Relaxed structures: Ga5P2As2Sb

In Ga5P2As2Sb, every Ga atom was replaced by Al or In. Each began in the structure of Ga5P2As2Sb, and the atoms and the lattice relaxed within its symmetry.

Ga5P2As2Sb (I-4m2), relaxed in r2SCAN (VASP):
{"group": "I-4m2", "cell": {"a": 4.015, "c": 28.319}, "sites": [["As", "4f", 0, 0.5, 0.6427], ["Ga", "2b", 0, 0, 0.5], ["Ga", "4e", 0, 0, 0.0927], ["Ga", "4e", 0, 0, 0.3075], ["P", "4f", 0, 0.5, 0.0464], ["Sb", "2c", 0, 0.5, 0.25]]}

Ga5P2As2Sb (I-4m2), relaxed in LDA (Quantum ESPRESSO):
{"group": "I-4m2", "cell": {"a": 3.973, "c": 27.983}, "sites": [["As", "4f", 0, 0.5, 0.6427], ["Ga", "2b", 0, 0, 0.5], ["Ga", "4e", 0, 0, 0.0926], ["Ga", "4e", 0, 0, 0.3074], ["P", "4f", 0, 0.5, 0.0463], ["Sb", "2c", 0, 0.5, 0.25]]}

Al5P2As2Sb (I-4m2), relaxed in r2SCAN (VASP) (doubtful: two programs disagree under PBEsol):
{"group": "I-4m2", "cell": {"a": 4.03, "c": 28.408}, "sites": [["Al", "2b", 0, 0, 0.5], ["Al", "4e", 0, 0, 0.0923], ["Al", "4e", 0, 0, 0.3082], ["As", "4f", 0, 0.5, 0.642], ["P", "4f", 0, 0.5, 0.0461], ["Sb", "2c", 0, 0.5, 0.25]]}

Al5P2As2Sb (I-4m2), relaxed in LDA (Quantum ESPRESSO):
{"group": "I-4m2", "cell": {"a": 3.999, "c": 28.139}, "sites": [["Al", "2b", 0, 0, 0.5], ["Al", "4e", 0, 0, 0.0923], ["Al", "4e", 0, 0, 0.308], ["As", "4f", 0, 0.5, 0.6421], ["P", "4f", 0, 0.5, 0.0461], ["Sb", "2c", 0, 0.5, 0.25]]}

In5P2As2Sb (I-4m2), relaxed in r2SCAN (VASP):
{"group": "I-4m2", "cell": {"a": 4.331, "c": 30.498}, "sites": [["As", "4f", 0, 0.5, 0.6428], ["In", "2b", 0, 0, 0.5], ["In", "4e", 0, 0, 0.0929], ["In", "4e", 0, 0, 0.3072], ["P", "4f", 0, 0.5, 0.0464], ["Sb", "2c", 0, 0.5, 0.25]]}

In5P2As2Sb (I-4m2), relaxed in LDA (Quantum ESPRESSO):
{"group": "I-4m2", "cell": {"a": 4.271, "c": 30.045}, "sites": [["As", "4f", 0, 0.5, 0.6429], ["In", "2b", 0, 0, 0.5], ["In", "4e", 0, 0, 0.0929], ["In", "4e", 0, 0, 0.3072], ["P", "4f", 0, 0.5, 0.0464], ["Sb", "2c", 0, 0.5, 0.25]]}

Al5P2As2Sb (I-4m2), held on the lattice of Ga5P2As2Sb, relaxed in r2SCAN (VASP):
{"group": "I-4m2", "cell": {"a": 4.015, "c": 28.32}, "sites": [["Al", "2b", 0, 0, 0.5], ["Al", "4e", 0, 0, 0.0923], ["Al", "4e", 0, 0, 0.3082], ["As", "4f", 0, 0.5, 0.642], ["P", "4f", 0, 0.5, 0.0461], ["Sb", "2c", 0, 0.5, 0.25]]}

Al5P2As2Sb (I-4m2), held on the lattice of Ga5P2As2Sb, relaxed in LDA (Quantum ESPRESSO):
{"group": "I-4m2", "cell": {"a": 3.973, "c": 27.983}, "sites": [["Al", "2b", 0, 0, 0.5], ["Al", "4e", 0, 0, 0.0923], ["Al", "4e", 0, 0, 0.308], ["As", "4f", 0, 0.5, 0.6421], ["P", "4f", 0, 0.5, 0.0461], ["Sb", "2c", 0, 0.5, 0.25]]}
